Relaxed structures: Cd4Te3Se

In Cd4Te3Se, every Cd atom was replaced by Mg or Hg. Each began in the structure of Cd4Te3Se, and the atoms and the lattice relaxed within its symmetry.

Mg4Te3Se (P-43m), relaxed in PBE (VASP):
{"group": "P-43m", "cell": {"a": 6.377}, "sites": [["Mg", "4e", 0.239, 0.239, 0.761], ["Se", "1a", 0, 0, 0], ["Te", "3c", 0, 0.5, 0.5]]}

Hg4Te3Se (P-43m), held on the lattice of Cd4Te3Se, relaxed in PBE (VASP):
{"group": "P-43m", "cell": {"a": 6.515}, "sites": [["Hg", "4e", 0.2425, 0.2425, 0.7575], ["Se", "1a", 0, 0, 0], ["Te", "3c", 0, 0.5, 0.5]]}
